Crystal record: Ba2HfPtO6 (Fm-3m)

Ba2HfPtO6 was modelled from Ba2ZrPtO6 (Fm-3m) by replacing Zr by Hf.

Our DFT code relaxed the cell in r2SCAN, with our DFT code's soft PAW datasets, plane waves to 500 eV, Gaussian smearing of 0.02 eV. That geometry also served for the hybrid HSE06 (Quantum ESPRESSO). A copy was also relaxed with PBEsol (our DFT code).

Computing times, on virtual CPUs of a shared AMD EPYC server
Method | k-points | One run
r2SCAN (our DFT code) | 6×6×6 | 32 s on 1 CPU
r2SCAN (VASP) | 6×6×6 | not given
PBEsol (our DFT code) | 6×6×6 | 19 s on 1 CPU
mBJ (VASP) | 6×6×6 | not given
TASK (VASP) | 6×6×6 | not given
HSE06 (Quantum ESPRESSO) | 3×3×3 | not given
DD-r2SCANH+SOC (our DFT code) | 3×3×3 | 3.1 min on 2 CPUs
HSE06+BSE (VASP) | 6×6×6 | not given
One run is the wall time to compute the 10-atom cell from scratch, at fixed geometry with those k-points, plus any analysis of its bands, orbitals and charges, which differs between methods. One run of DD-r2SCANH+SOC (our DFT code) leaves out the run for its permittivity. The time of a method with +BSE in its name includes its semilocal bands and screening, but not the run whose gap it borrows.

The HSE06 k-mesh misses a band edge, which was reached by a step of 0.12 eV along the r2SCAN bands. Spin-orbit coupling is left out of the properties listed below, though the crystal holds Pt. For the thermal conductivity, force constants were fitted to randomly displaced supercells, with k-meshes of their own, for the phonons' Boltzmann equation with three-phonon, four-phonon and isotope scattering. The crystal is perfect, ordered and at its 0 K volume, and conduction and scattering by electrons are left out. With r2SCAN or PBEsol, half of about 90 measured crystals came within a fifth and nine in ten within a factor of 2, not counting the softest and most anharmonic, for which no value is given. Heat that tunnels between modes is added, by Wigner's formula. A learned potential lacks long-range dipole forces, and is typically 10 to 25% from DFT.

Property | r2SCAN | HSE06 | PBEsol
Band gap (eV) | 2.11 | 3.30 | 1.77
Formation energy (eV/atom) | −2.699 | n/a | −2.536
Volume per atom (Å³) | 13.72 | n/a | 13.47
Mean lattice thermal conductivity at 300 K (W/(m K)) | 9.28 | n/a | 7.98

In r2SCAN the gap is direct; the valence edge is mainly O p and Pt d; the conduction edge is mainly Pt d and O p. Excitons were added by the Bethe-Salpeter equation (HSE06+BSE, in VASP), on r2SCAN bands moved rigidly to the gap of HSE06. In tests, such excitons' binding energies lay 10 to 90% above those of published calculations. The ions are held still. In a polar crystal their screening weakens the real binding, at times severalfold if it is well under 1 eV. In HSE06+BSE, the lowest direct exciton's binding energy is 1.08 eV. The binding energy counts from the smallest direct gap, and that exciton is dark or weak.

At 0 K, r2SCAN finds no imaginary vibration at the zone centre.

The crystal is cubic, Fm-3m (No. 225), with a = 8.187 Å. Its sites are O 24e (0, 0, 0.247); Hf 4b (0, 0, 1/2); Ba 8c (1/4, 1/4, 1/4); Pt 4a (0, 0, 0).